Relaxed structures: HfSn2

The outermost plane of Sn on both faces of a (0001) film of HfSn2 was replaced by In, Sb or Pb. The film has 15 atoms in its cell. They relaxed, at the in-plane lattice that an earlier step gave it.

A (0001) film of HfSn2, about 13 Å thick, relaxed in PBEsol:
15
Lattice="5.4668 0 0 -2.7334 4.7344 0 0 0 23.1083" pbc="T T F"
Sn 0.043 1.621 6.369
Sn 2.69 3.113 6.369
Hf 2.733 0 6.631
Sn 4.117 0.806 9.016
Hf 1.367 2.367 9.025
Sn -1.383 3.929 9.016
Sn 1.381 0.797 11.554
Hf -1.367 2.367 11.554
Sn 1.353 3.937 11.554
Hf 2.733 0 14.084
Sn -0.023 1.572 14.093
Sn 2.756 3.162 14.093
Hf 1.367 2.367 16.477
Sn 4.041 0.773 16.739
Sn -1.308 3.961 16.739

A (0001) film of HfSn2, about 13 Å thick, relaxed in r2SCAN:
15
Lattice="5.4668 0 0 -2.7334 4.7344 0 0 0 23.1083" pbc="T T F"
Sn 0.053 1.628 6.318
Sn 2.681 3.107 6.318
Hf 2.733 0 6.597
Sn 4.123 0.805 8.993
Hf 1.367 2.367 9.007
Sn -1.39 3.93 8.993
Sn 1.376 0.794 11.554
Hf -1.367 2.367 11.554
Sn 1.357 3.94 11.554
Hf 2.733 0 14.101
Sn -0.025 1.566 14.115
Sn 2.759 3.169 14.115
Hf 1.367 2.367 16.511
Sn 4.031 0.768 16.79
Sn -1.297 3.966 16.79

A (0001) film of HfSn2, about 13 Å thick, with In for the outermost Sn, relaxed in PBEsol:
15
Lattice="5.4668 0 0 -2.7334 4.7344 0 0 0 23.372" pbc="T T F"
In -0.05 1.566 6.502
In 2.784 3.168 6.502
Hf 2.733 0 6.844
Hf 1.367 2.367 9.132
Sn 4.123 0.827 9.166
Sn -1.39 3.908 9.166
Sn 1.395 0.805 11.686
Hf -1.367 2.367 11.686
Sn 1.339 3.929 11.686
Hf 2.733 0 14.24
Sn -0.044 1.577 14.206
Sn 2.778 3.158 14.206
Hf 1.367 2.367 16.528
In 4.135 0.827 16.87
In -1.402 3.908 16.87

A (0001) film of HfSn2, about 13 Å thick, with In for the outermost Sn, relaxed in r2SCAN:
15
Lattice="5.4668 0 0 -2.7334 4.7344 0 0 0 23.372" pbc="T T F"
In -0.043 1.57 6.437
In 2.776 3.164 6.437
Hf 2.733 0 6.805
Sn 4.132 0.823 9.137
Hf 1.367 2.367 9.118
Sn -1.399 3.911 9.137
Sn 1.387 0.801 11.686
Hf -1.367 2.367 11.686
Sn 1.346 3.933 11.686
Sn -0.046 1.568 14.236
Sn 2.779 3.167 14.236
Hf 2.733 0 14.254
Hf 1.367 2.367 16.567
In 4.129 0.822 16.935
In -1.395 3.912 16.935

A (0001) film of HfSn2, about 13 Å thick, with Sb for the outermost Sn, relaxed in PBEsol:
15
Lattice="5.4668 0 0 -2.7334 4.7344 0 0 0 23.372" pbc="T T F"
Sb 0.058 1.639 6.472
Sb 2.675 3.095 6.472
Hf 2.733 0 6.826
Hf 1.367 2.367 9.108
Sn 4.146 0.805 9.159
Sn -1.412 3.929 9.159
Sn 1.404 0.811 11.686
Hf -1.367 2.367 11.686
Sn 1.329 3.924 11.686
Sn -0.037 1.547 14.213
Sn 2.77 3.187 14.213
Hf 2.733 0 14.264
Hf 1.367 2.367 16.546
Sb 4.018 0.769 16.9
Sb -1.285 3.965 16.9

A (0001) film of HfSn2, about 13 Å thick, with Sb for the outermost Sn, relaxed in r2SCAN:
15
Lattice="5.4668 0 0 -2.7334 4.7344 0 0 0 23.372" pbc="T T F"
Sb 0.055 1.646 6.42
Sb 2.679 3.088 6.42
Hf 2.733 0 6.798
Sn 4.152 0.802 9.14
Hf 1.367 2.367 9.082
Sn -1.418 3.932 9.14
Sn 1.401 0.809 11.686
Hf -1.367 2.367 11.686
Sn 1.333 3.926 11.686
Sn -0.037 1.54 14.232
Sn 2.771 3.194 14.232
Hf 2.733 0 14.29
Hf 1.367 2.367 16.574
Sb 4.014 0.776 16.953
Sb -1.28 3.958 16.953

A (0001) film of HfSn2, about 13 Å thick, with Pb for the outermost Sn, relaxed in PBEsol:
15
Lattice="5.4668 0 0 -2.7334 4.7344 0 0 0 23.372" pbc="T T F"
Pb 0.032 1.612 6.336
Pb 2.702 3.123 6.336
Hf 2.733 0 6.812
Sn 4.119 0.812 9.15
Hf 1.367 2.367 9.164
Sn -1.386 3.923 9.15
Sn 1.391 0.803 11.686
Hf -1.367 2.367 11.686
Sn 1.342 3.931 11.686
Hf 2.733 0 14.208
Sn -0.029 1.573 14.222
Sn 2.763 3.162 14.222
Hf 1.367 2.367 16.56
Pb 4.055 0.778 17.036
Pb -1.322 3.956 17.036

A (0001) film of HfSn2, about 13 Å thick, with Pb for the outermost Sn, relaxed in r2SCAN:
15
Lattice="5.4668 0 0 -2.7334 4.7344 0 0 0 23.372" pbc="T T F"
Pb 0.039 1.616 6.262
Pb 2.694 3.118 6.262
Hf 2.733 0 6.788
Sn 4.124 0.811 9.128
Hf 1.367 2.367 9.145
Sn -1.391 3.923 9.128
Sn 1.386 0.8 11.686
Hf -1.367 2.367 11.686
Sn 1.347 3.934 11.686
Hf 2.733 0 14.227
Sn -0.031 1.568 14.244
Sn 2.765 3.166 14.244
Hf 1.367 2.367 16.584
Pb 4.048 0.774 17.11
Pb -1.314 3.96 17.11
